Computed properties of Cu4Sn4AsP3 (P-43m)

Cu4Sn4AsP3 was modelled from LiZnAs (F-43m) by replacing 75% of the As by P in an ordered pattern, then replacing Li by Cu, then replacing Zn by Sn.

We optimised the atoms and lattice with plane-wave PBE, keeping the symmetry. For comparison we relaxed it with the machine-learned potential MACE-MPA-0 and r2SCAN.

Computing times, on virtual CPUs of a shared Intel Xeon (Granite Rapids) server
Method | k-points | One run
PBE | 5×5×5 | 75 s on 1 CPU
r2SCAN | 5×5×5 | 45 s on 1 CPU
HSEsol | 3×3×3 | 2.6 min on 2 CPUs
MACE-MPA-0 | n/a | under 1 s on 1 CPU
One run is the wall time to compute the 12-atom cell from scratch, at fixed geometry with those k-points, plus any analysis of its bands, orbitals and charges, which differs between methods.

A machine-learned potential finds that this structure, once disturbed, distorts and gains at least 208 meV per atom. The density of states is a broadened average over interpolated bands, and can be 20% or more from the value at the Fermi level itself. The formation energy's elemental references include orthorhombic P.

Property | PBE | MACE-MPA-0 | r2SCAN
Formation energy (eV/atom) | 0.288 | 0.300 | 0.380
Volume per atom (Å³) | 21.35 | 21.50 | 20.92
Density of states within 0.4 eV of E_F (states/eV per atom) | 0.29 | n/a | 0.27

It has no band gap in PBE.

At 0 K, MACE-MPA-0 finds it unstable, with imaginary vibration at the zone centre (down to 76i cm⁻¹). In PBE it is unstable against its elements.

The crystal is cubic (P-43m). Its primitive cell in POSCAR format:
Cu4Sn4AsP3
1.0
-6.3517 0 0
0 -6.3517 0
0 0 6.3517
Cu Sn P As
4 4 3 1
Direct
0.7706 0.2706 0.2294
0.7706 0.7294 0.7706
0.2294 0.7294 0.2294
0.2294 0.2706 0.7706
0.2425 0.7425 0.7575
0.2425 0.2575 0.2425
0.7575 0.2575 0.7575
0.7575 0.7425 0.2425
0 0 0
0 0.5 0.5
0.5 0.5 0
0.5 0 0.5